Crystal record: Ag3SF (R3)

The starting structure is a calculated one, made by putting other elements into a structure from the Materials Project or the Crystallography Open Database and relaxing it with the learned potential PET-OMat.

Structure relaxed by r2SCAN in our DFT code. Also run on that structure: the hybrid HSE06 (our DFT code). Relaxed separately: PBEsol (our DFT code) and the machine-learned potential SevenNet-0.

Computing times, on virtual CPUs of a shared AMD EPYC server
Method | k-points | One run
r2SCAN (our DFT code) | 6×6×6 | 33 s on 1 CPU
PBEsol (our DFT code) | 6×6×6 | 17 s on 1 CPU
r2SCAN+D3(BJ) (our DFT code) | 6×6×6 | 17 s on 1 CPU
HSE06 (our DFT code) | 3×3×3 | 23 s on 1 CPU
DD-r2SCANH (VASP) | 3×3×3 | not given
SevenNet-0 | n/a | under 1 s on 1 CPU
One run is the wall time to compute the 5-atom cell from scratch, at fixed geometry with those k-points, plus any analysis of its bands, orbitals and charges, which differs between methods. One run of DD-r2SCANH (VASP) leaves out the run for its permittivity.

The formation energy's elemental references include the S8 molecule.

Trigonal, R3 (No. 146, hexagonal axes), with a = 6.127 Å, c = 8.901 Å
F 3a (0, 0, 0.627)
S 3a (0, 0, 0.215)
Ag 9b (0.0068, 0.2821, 0.015)

Ag has 1 F at 2.31 and 2 S at 2.47 to 2.50 Å.

At 0 K, r2SCAN finds no imaginary vibration at the zone centre, though SevenNet-0 finds a vibration that is very soft or unstable.

Property | Method and value
Band gap (eV) | r2SCAN gives 0.73, HSE06 gives 1.51, PBEsol gives 0.45
Formation energy (eV/atom) | r2SCAN gives −0.539, PBEsol gives −0.392, SevenNet-0 gives −0.420
Volume per atom (Å³) | r2SCAN gives 19.29, PBEsol gives 18.53, SevenNet-0 gives 20.09
Bulk modulus (GPa) | PBEsol gives 58, SevenNet-0 gives 40
Harmonic-mean electron mass (m_e) | r2SCAN gives 0.293, PBEsol gives 0.301
Harmonic-mean hole mass (m_e) | r2SCAN gives 1.05, PBEsol gives 0.86

In r2SCAN the gap is indirect; the valence edge is mainly Ag d and S p; the conduction edge is mainly Ag s and Ag d. Local-orbital PBEsol+D3 in the program SIESTA disagrees on the harmonic-mean electron mass, giving 0.479 m_e. AK13 in the program VASP disagrees on the harmonic-mean hole mass, giving 1.33 m_e.